Crystal record: HfZrMo4N6 (P3m1)

The starting structure is that of MoN (P6_3/mmc), with 1/6 of the Mo replaced by Hf and 1/6 of the Mo replaced by Zr in one ordered arrangement.

VASP relaxed the cell in PBE, with PBE PAW potentials (N, Zr_sv, Mo_sv, Hf_pv), a 520 eV cutoff, Gaussian smearing of 0.1 eV. A copy was also relaxed with the machine-learned potential PET-OMat-S.

Computing times, on virtual CPUs of a shared server
Method | k-points | One run
PBE (VASP) | 12×12×2 | 3.2 min on 2 CPUs
PET-OMat-S | n/a | under 1 s on 1 CPU
One run is the wall time to compute the 12-atom cell from scratch, at fixed geometry with those k-points, plus any analysis of its bands, orbitals and charges, which differs between methods.

A machine-learned potential finds that this structure, once disturbed, distorts and gains at least 16 meV per atom. The density of states is a broadened average over interpolated bands, and can be 20% or more from the value at the Fermi level itself.

The crystal is trigonal, P3m1 (No. 156), with a = 2.929 Å, c = 17.343 Å. Its sites are N 1c (2/3, 1/3, 0.0872), 1b (1/3, 2/3, 0.2480), 1c (2/3, 1/3, 0.4107), 1b (1/3, 2/3, 0.5834), 1c (2/3, 1/3, 0.7452), 1b (1/3, 2/3, 0.9259); Zr 1a (0, 0, 0.8351); Mo 1a (0, 0, 0.0049), 1a (0, 0, 0.1672), 1a (0, 0, 0.3293), 1a (0, 0, 0.6656); Hf 1a (0, 0, 0.4974).

Formation energy (eV/atom): PBE gives −0.695, PET-OMat-S gives −0.742
Volume per atom (Å³): PBE gives 10.73, PET-OMat-S gives 10.73
Bulk modulus (GPa): PET-OMat-S gives 288
Density of states within 0.4 eV of E_F (states/eV per atom): PBE gives 0.39

It has no band gap in PBE, and the states at the Fermi level are mainly Mo d.

At 0 K, PET-OMat-S finds it unstable, with imaginary vibration in a supercell of 48 atoms (down to 171i cm⁻¹).